Relaxed structures: Mo2SSe2Te

In a sheet of Mo2SSe2Te, one Se atom in 12 (site 2 of 2) was replaced by P, As or Sb. All runs used one cell of 36 atoms, in which the atoms and the in-plane lattice relaxed.

P substituting for Se (site 2 of 2) in a sheet of Mo2SSe2Te, 1 in 12, spin-polarized, relaxed in r2SCAN:
36
Lattice="5.7801 10.0279 0 -11.5601 0 0 0 0 16.6434" pbc="T T F"
Se -1.067 1.671 6.527
Se -6.831 5 6.525
Se -1.057 5.018 6.526
Se -1.051 8.37 6.525
Se 4.723 8.353 6.526
S -9.73 0.007 6.746
S 1.83 3.336 6.746
S -3.943 3.35 6.743
S -3.939 6.698 6.737
S 1.841 6.673 6.737
S 1.837 10.02 6.743
P -6.837 1.671 6.771
Mo -7.803 0.01 8.203
Mo -4.913 1.671 8.193
Mo 0.857 1.671 8.198
Mo -7.803 3.333 8.203
Mo -2.018 3.348 8.192
Mo -4.904 5.024 8.188
Mo 0.866 5.011 8.197
Mo -2.012 6.692 8.191
Mo 3.768 6.679 8.191
Mo 0.876 8.347 8.188
Mo -4.914 8.359 8.197
Mo 3.762 10.022 8.192
Se -1.064 1.671 9.827
Se -6.823 5.018 9.826
Se -1.056 5.018 9.824
Se -1.043 8.353 9.826
Se 4.724 8.352 9.824
Se -6.833 1.671 9.861
Te -9.741 0.004 10.115
Te 1.82 3.339 10.115
Te -3.944 3.354 10.106
Te -3.939 6.692 10.101
Te 1.841 6.679 10.101
Te 1.836 10.017 10.106

P substituting for Se (site 2 of 2) in a sheet of Mo2SSe2Te, 1 in 12, spin-polarized, relaxed in PBEsol:
36
Lattice="5.6863 9.8698 0 -11.3725 0 0 0 0 16.6434" pbc="T T F"
Se -1.048 1.645 6.522
Se -6.722 4.922 6.518
Se -1.04 4.939 6.52
Se -1.035 8.237 6.518
Se 4.647 8.221 6.52
S -9.573 0.005 6.734
S -3.878 3.297 6.733
S 1.799 3.285 6.734
S -3.875 6.592 6.726
S 1.811 6.568 6.726
S 1.808 9.862 6.733
P -6.726 1.645 6.753
Mo -7.679 0.006 8.203
Mo -4.828 1.645 8.188
Mo 0.846 1.645 8.195
Mo -7.679 3.284 8.203
Mo -1.984 3.295 8.194
Mo -4.826 4.943 8.184
Mo 0.852 4.933 8.193
Mo -1.98 6.585 8.193
Mo 3.707 6.575 8.193
Mo -4.834 8.227 8.193
Mo 0.86 8.216 8.184
Mo 3.703 9.865 8.194
Se -1.044 1.645 9.843
Se -6.713 4.939 9.842
Se -1.038 4.939 9.84
Se -1.027 8.221 9.842
Se 4.649 8.221 9.84
Se -6.722 1.645 9.865
Te -9.582 0.002 10.123
Te -3.881 3.3 10.113
Te 1.79 3.287 10.123
Te -3.878 6.584 10.109
Te 1.809 6.576 10.109
Te 1.806 9.86 10.113

P substituting for Se (site 2 of 2) in a sheet of Mo2SSe2Te, 1 in 12, spin-polarized, relaxed in r2SCAN+D3(BJ)-ATM:
36
Lattice="5.7554 9.9845 0 -11.5109 0 0 0 0 16.6434" pbc="T T F"
Se -1.062 1.664 6.526
Se -6.802 4.978 6.523
Se -1.053 4.996 6.524
Se -1.047 8.335 6.523
Se 4.703 8.316 6.524
S -9.688 0.007 6.742
S -3.926 3.336 6.74
S 1.823 3.321 6.742
S 1.833 6.644 6.733
S -3.922 6.669 6.733
S 1.829 9.977 6.74
P -6.808 1.664 6.768
Mo -7.77 0.01 8.204
Mo -4.891 1.664 8.193
Mo 0.854 1.664 8.198
Mo -7.77 3.318 8.204
Mo -2.009 3.333 8.192
Mo -4.883 5.002 8.188
Mo 0.863 4.99 8.196
Mo 3.752 6.65 8.191
Mo -2.004 6.663 8.191
Mo -4.893 8.323 8.196
Mo 0.872 8.311 8.188
Mo 3.746 9.979 8.192
Se -1.06 1.664 9.83
Se -6.794 4.996 9.83
Se -1.051 4.996 9.827
Se -1.039 8.316 9.83
Se 4.704 8.316 9.827
Se -6.804 1.664 9.863
Te -9.699 0.004 10.118
Te -3.927 3.339 10.108
Te 1.812 3.324 10.118
Te -3.922 6.663 10.104
Te 1.833 6.65 10.104
Te 1.829 9.973 10.108

As substituting for Se (site 2 of 2) in a sheet of Mo2SSe2Te, 1 in 12, relaxed in r2SCAN:
36
Lattice="5.7712 10.004 0 -11.5424 0 0 0 0 16.6434" pbc="T T F"
As -6.786 1.667 6.477
Se -1.036 1.667 6.537
Se -6.832 4.959 6.544
Se -1.061 5.002 6.532
Se 4.71 8.337 6.532
Se -1.061 8.38 6.544
S -9.701 0.015 6.739
S -3.946 0.015 6.739
S -3.946 3.32 6.739
S 1.841 3.32 6.739
S -3.943 6.671 6.752
S 1.828 6.667 6.752
Mo -7.806 0.038 8.219
Mo -2.021 0.006 8.201
Mo -4.922 1.667 8.211
Mo 0.888 1.667 8.208
Mo -7.806 3.297 8.219
Mo -2.021 3.329 8.201
Mo -4.893 4.985 8.198
Mo 0.868 4.988 8.2
Mo -2.014 6.677 8.195
Mo 3.757 6.662 8.195
Mo -4.903 8.351 8.2
Mo 0.878 8.354 8.198
Se -1.049 1.667 9.829
Se -6.822 4.991 9.831
Se -1.056 5.006 9.831
Se -1.051 8.347 9.831
Se 4.715 8.333 9.831
Se -6.829 1.667 9.858
Te -3.933 3.336 10.128
Te 1.824 3.336 10.137
Te -3.938 6.67 10.103
Te 1.833 6.669 10.103
Te -3.948 10.002 10.137
Te 1.838 10.003 10.128

As substituting for Se (site 2 of 2) in a sheet of Mo2SSe2Te, 1 in 12, relaxed in PBEsol:
36
Lattice="5.6788 9.8252 0 -11.3576 0 0 0 0 16.6434" pbc="T T F"
As -6.674 1.638 6.449
Se -1.021 1.638 6.529
Se -6.72 4.862 6.536
Se -1.043 4.915 6.522
Se -1.041 8.239 6.536
Se 4.636 8.185 6.522
S -9.544 0.017 6.725
S -3.886 0.019 6.727
S -3.886 3.256 6.727
S 1.814 3.258 6.725
S -3.884 6.549 6.74
S 1.795 6.552 6.74
Mo -7.681 0.042 8.225
Mo -1.988 0.004 8.203
Mo -4.849 1.638 8.209
Mo 0.874 1.638 8.2
Mo -7.681 3.233 8.225
Mo -1.988 3.271 8.203
Mo -4.816 4.888 8.195
Mo 0.853 4.898 8.195
Mo 3.698 6.54 8.195
Mo -1.981 6.56 8.195
Mo -4.826 8.203 8.195
Mo 0.863 8.212 8.195
Se -1.03 1.638 9.843
Se -6.713 4.9 9.847
Se -1.039 4.919 9.846
Se -1.035 8.2 9.847
Se 4.64 8.182 9.846
Se -6.721 1.638 9.881
Te -3.867 0.003 10.14
Te -3.867 3.272 10.14
Te 1.794 3.278 10.146
Te -3.875 6.549 10.11
Te 1.804 6.551 10.11
Te -3.885 9.822 10.146

As substituting for Se (site 2 of 2) in a sheet of Mo2SSe2Te, 1 in 12, relaxed in r2SCAN+D3(BJ)-ATM:
36
Lattice="5.7453 9.9569 0 -11.4905 0 0 0 0 16.6434" pbc="T T F"
As -6.754 1.659 6.471
Se -1.031 1.659 6.535
Se -6.801 4.934 6.542
Se -1.057 4.979 6.529
Se -1.056 8.342 6.542
Se 4.689 8.297 6.529
S -9.657 0.015 6.734
S -3.928 0.016 6.735
S -3.928 3.303 6.735
S 1.834 3.304 6.734
S -3.927 6.639 6.748
S 1.819 6.637 6.748
Mo -7.772 0.04 8.22
Mo -2.012 0.006 8.202
Mo -4.901 1.659 8.211
Mo 0.885 1.659 8.206
Mo -7.772 3.279 8.22
Mo -2.012 3.313 8.202
Mo -4.871 4.959 8.198
Mo 0.864 4.964 8.2
Mo -2.005 6.646 8.195
Mo 3.74 6.63 8.195
Mo -4.881 8.312 8.2
Mo 0.875 8.317 8.198
Se -1.044 1.659 9.832
Se -6.792 4.967 9.835
Se -1.052 4.983 9.834
Se -1.046 8.308 9.835
Se 4.694 8.293 9.834
Se -6.798 1.659 9.864
Te -3.914 0 10.132
Te -3.914 3.319 10.132
Te 1.815 3.321 10.14
Te -3.921 6.638 10.105
Te 1.824 6.638 10.105
Te -3.93 9.955 10.14

Sb substituting for Se (site 2 of 2) in a sheet of Mo2SSe2Te, 1 in 12, relaxed in r2SCAN:
36
Lattice="5.7818 10.0069 0 -11.5636 0 0 0 0 16.6434" pbc="T T F"
Sb -6.789 1.668 6.203
Se -6.838 4.966 6.548
Se -1.062 5.006 6.545
Se 4.72 8.336 6.545
Se -1.056 8.377 6.548
Se -1.042 1.668 6.553
S -9.736 0.012 6.746
S -3.939 0.003 6.747
S -3.939 3.333 6.747
S 1.827 3.323 6.746
S -3.951 6.675 6.763
S 1.831 6.668 6.763
Mo -7.84 0.023 8.221
Mo -2.02 0 8.215
Mo -4.902 1.668 8.208
Mo 0.887 1.668 8.218
Mo -7.84 3.313 8.221
Mo -2.02 3.336 8.215
Mo -4.901 4.986 8.206
Mo 0.866 4.992 8.212
Mo -2.019 6.68 8.206
Mo 3.763 6.662 8.206
Mo -4.916 8.35 8.212
Mo 0.881 8.356 8.206
Se -6.841 1.668 9.819
Se -1.051 1.668 9.841
Se -6.835 4.99 9.838
Se -1.059 5.012 9.844
Se 4.723 8.33 9.844
Se -1.054 8.352 9.838
Te -3.939 3.337 10.136
Te 1.826 3.339 10.148
Te -3.945 6.67 10.113
Te 1.837 6.672 10.113
Te -3.956 10.004 10.148
Te 1.843 10.005 10.136

Sb substituting for Se (site 2 of 2) in a sheet of Mo2SSe2Te, 1 in 12, relaxed in PBEsol:
36
Lattice="5.6876 9.8359 0 -11.3753 0 0 0 0 16.6434" pbc="T T F"
Sb -6.684 1.639 6.193
Se -1.029 1.639 6.544
Se -6.724 4.876 6.54
Se -1.043 4.922 6.535
Se -1.036 8.239 6.54
Se 4.644 8.193 6.535
S -9.575 0.014 6.733
S -3.88 0.007 6.737
S -3.88 3.271 6.737
S 1.8 3.264 6.733
S -3.887 6.559 6.75
S 1.801 6.555 6.75
Mo -7.708 0.027 8.227
Mo -4.828 1.639 8.209
Mo 0.871 1.639 8.209
Mo -7.708 3.252 8.227
Mo -1.988 3.28 8.215
Mo -4.822 4.899 8.201
Mo 0.852 4.908 8.206
Mo 3.703 6.547 8.206
Mo -1.985 6.567 8.206
Mo -4.836 8.207 8.206
Mo 0.866 8.215 8.201
Mo 3.7 9.835 8.215
Se -6.73 1.639 9.849
Se -1.032 1.639 9.855
Se -6.724 4.905 9.853
Se -1.041 4.927 9.857
Se -1.036 8.21 9.853
Se 4.646 8.187 9.857
Te -3.873 0.001 10.145
Te -3.873 3.278 10.145
Te -3.88 6.556 10.12
Te 1.808 6.559 10.12
Te 1.796 3.282 10.152
Te -3.892 9.832 10.152

Sb substituting for Se (site 2 of 2) in a sheet of Mo2SSe2Te, 1 in 12, relaxed in r2SCAN+D3(BJ)-ATM:
36
Lattice="5.7562 9.9595 0 -11.5123 0 0 0 0 16.6434" pbc="T T F"
Sb -6.76 1.66 6.201
Se -6.807 4.941 6.546
Se -1.057 4.983 6.542
Se -1.051 8.338 6.546
Se 4.699 8.296 6.542
Se -1.039 1.66 6.551
S -9.693 0.012 6.742
S -3.922 0.004 6.744
S -3.922 3.316 6.744
S 1.819 3.308 6.742
S -3.933 6.643 6.759
S 1.823 6.637 6.759
Mo -7.805 0.024 8.222
Mo -2.011 -0.001 8.215
Mo -4.882 1.66 8.208
Mo 0.883 1.66 8.216
Mo -7.805 3.296 8.222
Mo -2.011 3.32 8.215
Mo -4.879 4.962 8.206
Mo 0.862 4.969 8.212
Mo -2.01 6.649 8.206
Mo 3.747 6.63 8.206
Mo -4.894 8.31 8.212
Mo 0.877 8.317 8.206
Se -6.81 1.66 9.826
Se -1.046 1.66 9.844
Se -6.805 4.966 9.841
Se -1.054 4.989 9.847
Se -1.049 8.313 9.841
Se 4.702 8.291 9.847
Te -3.921 3.321 10.139
Te 1.818 3.323 10.149
Te -3.927 6.639 10.116
Te 1.829 6.641 10.116
Te -3.938 9.956 10.149
Te 1.835 9.959 10.139
